Relaxed structures: Ni3Fe

In Ni3Fe, every Ni atom was replaced by Pd or Pt. Each began in the structure of Ni3Fe, and the atoms and the lattice relaxed within its symmetry.

Ni3Fe (Pm-3m), spin-polarized, relaxed in SCAN (VASP):
{"group": "Pm-3m", "cell": {"a": 3.497}, "sites": [["Fe", "1a", 0, 0, 0], ["Ni", "3c", 0, 0.5, 0.5]]}

Pd3Fe (Pm-3m), spin-polarized, relaxed in SCAN (VASP):
{"group": "Pm-3m", "cell": {"a": 3.843}, "sites": [["Fe", "1a", 0, 0, 0], ["Pd", "3c", 0, 0.5, 0.5]]}

Pt3Fe (Pm-3m), spin-polarized, not the ground state, relaxed in SCAN (VASP):
{"group": "Pm-3m", "cell": {"a": 3.843}, "sites": [["Fe", "1a", 0, 0, 0], ["Pt", "3c", 0, 0.5, 0.5]]}

Pd3Fe (Pm-3m), held on the lattice of Ni3Fe, spin-polarized, relaxed in PBEsol (VASP):
{"group": "Pm-3m", "cell": {"a": 3.487}, "sites": [["Fe", "1a", 0, 0, 0], ["Pd", "3c", 0, 0.5, 0.5]]}

Pd3Fe (Pm-3m), held on the lattice of Ni3Fe, spin-polarized, relaxed in LDA (GPAW):
{"group": "Pm-3m", "cell": {"a": 3.449}, "sites": [["Fe", "1a", 0, 0, 0], ["Pd", "3c", 0, 0.5, 0.5]]}

Pd3Fe (Pm-3m), held on the lattice of Ni3Fe, spin-polarized, relaxed in SCAN (VASP):
{"group": "Pm-3m", "cell": {"a": 3.498}, "sites": [["Fe", "1a", 0, 0, 0], ["Pd", "3c", 0, 0.5, 0.5]]}
